Mo4SeTe7 (P3m1)

This crystal was modelled from W4SeTe7 (P3m1; itself made from WTe2 by substitution) by replacing W by Mo.

Method
VASP relaxed the cell in rev-vdW-DF2, with PBE PAW potentials (Se, Mo_sv, Te), a 450 eV cutoff, Gaussian smearing of 0.1 eV. That geometry also served for the hybrid HSE06@PBE (GPAW).

Computing times, on virtual CPUs of a shared server
Method | k-points | One run
rev-vdW-DF2 (VASP) | 11×11×1 | not given
r2SCAN (VASP) | 11×11×1 | not given
HSE06@PBE (GPAW) | 6×6×1 | 4.7 min on 4 CPUs
One run is the wall time to compute the 12-atom cell from scratch, at fixed geometry with those k-points, plus any analysis of its bands, orbitals and charges, which differs between methods.

The HSE06@PBE k-mesh misses a band edge, which was reached by a step of 0.10 eV along the rev-vdW-DF2 bands. Spin-orbit coupling is left out of the properties listed below, though the crystal holds Te.

Structure
The crystal is trigonal (P3m1). Its primitive cell in extended XYZ format, in Å:
12
Lattice="3.5046 0 0 -1.7523 -3.0351 0 0 0 -27.8637" pbc="T T T"
Se 1.752 -1.012 -15.641
Te 0 -2.023 -26.147
Te 0 -2.023 -22.494
Te 1.752 -1.012 -19.076
Te 1.752 -1.012 -1.689
Te 0 -2.023 -12.401
Te 0 -2.023 -8.748
Te 1.752 -1.012 -5.343
Mo 1.752 -1.012 -24.319
Mo 0 -2.023 -17.236
Mo 1.752 -1.012 -10.574
Mo 0 -2.023 -3.514

Properties
Band gap (eV): rev-vdW-DF2 gives 0.46, HSE06@PBE gives 0.89
Formation energy (eV/atom): rev-vdW-DF2 gives −0.298
Volume per atom (Å³): rev-vdW-DF2 gives 24.70
Harmonic-mean hole mass (m_e): rev-vdW-DF2 gives 1.60

In rev-vdW-DF2 the gap is indirect; the valence edge is mainly Mo d and Se p; the conduction edge is mainly Mo d.